Relaxed structures from a DFT study of GaN (P63mc) with Si on 2.78% of the Ga sites (1.2×10²¹ cm⁻³); periodic array of neutral dopants, at the undoped r2SCAN lattice

They can include metastable forms, forms that only their symmetry keeps from distorting, and reference structures, such as a clean host or a free molecule. Many lattices were held, and may come from another functional.

A doped cell (35 Ga, 36 N and 1 Si atoms), relaxed in r2SCAN on the undoped crystal's lattice:
72
Lattice="4.7758 -8.2719 0 -4.7758 -8.2719 0 0 0 -10.3689" pbc="T T T"
Ga 0 -3.676 -10.367
N 0 -14.706 -8.435
N -1.582 -11.954 -8.403
N 1.582 -11.954 -8.403
N -3.183 -9.18 -8.403
N 0 -9.191 -8.416
N 3.183 -9.18 -8.403
N -1.602 -6.44 -8.403
N 1.602 -6.44 -8.403
N 0 -3.676 -8.415
Ga 0 -12.886 -7.777
Ga -1.588 -10.108 -7.781
Ga 1.588 -10.108 -7.781
Ga 0 -7.357 -7.781
Ga -3.2 -7.344 -7.778
Ga 3.2 -7.344 -7.778
Ga -1.591 -4.595 -7.782
Ga 1.591 -4.595 -7.782
Ga 0 -1.84 -7.782
N 0 -13.022 -5.77
N -1.592 -10.11 -5.822
N 1.592 -10.11 -5.821
N 0 -7.353 -5.822
N -3.318 -7.276 -5.77
N 3.318 -7.275 -5.77
N -1.591 -4.595 -5.828
N 1.592 -4.595 -5.828
N 0 -1.838 -5.828
Si 0 -14.706 -5.184
Ga -1.603 -11.959 -5.177
Ga 1.603 -11.959 -5.176
Ga -3.198 -9.196 -5.177
Ga 0 -9.191 -5.171
Ga 3.198 -9.196 -5.177
Ga -1.595 -6.419 -5.177
Ga 1.596 -6.419 -5.177
Ga 0 -3.676 -5.181
N 0 -14.706 -3.401
N -1.594 -11.949 -3.233
N 1.593 -11.949 -3.233
N -3.186 -9.192 -3.234
N 0 -9.191 -3.223
N 3.185 -9.192 -3.234
N -1.592 -6.432 -3.234
N 1.592 -6.432 -3.234
N 0 -3.676 -3.229
Ga 0 -12.861 -2.614
Ga -1.591 -10.109 -2.585
Ga 1.591 -10.11 -2.585
Ga -3.178 -7.356 -2.615
Ga 0 -7.354 -2.585
Ga 3.178 -7.356 -2.614
Ga -1.589 -4.594 -2.582
Ga 1.589 -4.594 -2.582
Ga 0 -1.841 -2.582
N 0 -12.877 -0.666
N -3.192 -7.348 -0.666
N 3.192 -7.348 -0.666
N -1.594 -10.112 -0.633
N 1.594 -10.112 -0.633
N 0 -7.35 -0.633
N -1.594 -4.597 -0.632
N 1.594 -4.597 -0.632
N 0 -1.836 -0.632
Ga 0 -14.706 -0.014
Ga -1.588 -11.952 0
Ga 1.588 -11.952 0
Ga -3.185 -9.186 -0.001
Ga 0 -9.191 0
Ga 3.185 -9.186 0
Ga -1.597 -6.436 0
Ga 1.597 -6.436 0
